Relaxed structures: WSeTe

Superlattices of WSeTe and MoSeTe were built with (0001) interfaces. Each has n planes of W and then n of Mo, and n was varied. Each stands free: its atoms and lattice relaxed, so the two kinds of layer share one in-plane lattice. The two pure crystals are given unstrained, in the same structure.

MoWSe2Te2 (P-6m2), 1 + 1 superlattice, relaxed in PBE+D3(BJ) (VASP):
{"group": "P-6m2", "cell": {"a": 3.388, "c": 13.207}, "sites": [["Mo", "1b", 0, 0, 0.5], ["Se", "2i", "2/3", "1/3", 0.3759], ["Te", "2g", 0, 0, 0.1419], ["W", "1e", "2/3", "1/3", 0]]}

MoWSe2Te2 (P3m1), 2 + 2 superlattice, relaxed in PBE+D3(BJ) (VASP):
{"group": "P3m1", "cell": {"a": 3.385, "c": 26.483}, "sites": [["Mo", "1a", 0, 0, 0.4994], ["Mo", "1b", "1/3", "2/3", 0.25], ["Se", "1a", 0, 0, 0.1881], ["Se", "1a", 0, 0, 0.312], ["Se", "1a", 0, 0, 0.6877], ["Se", "1a", 0, 0, 0.8122], ["Te", "1b", "1/3", "2/3", 0.0714], ["Te", "1b", "1/3", "2/3", 0.4291], ["Te", "1b", "1/3", "2/3", 0.5697], ["Te", "1b", "1/3", "2/3", 0.9298], ["W", "1a", 0, 0, 0.0006], ["W", "1b", "1/3", "2/3", 0.7499]]}
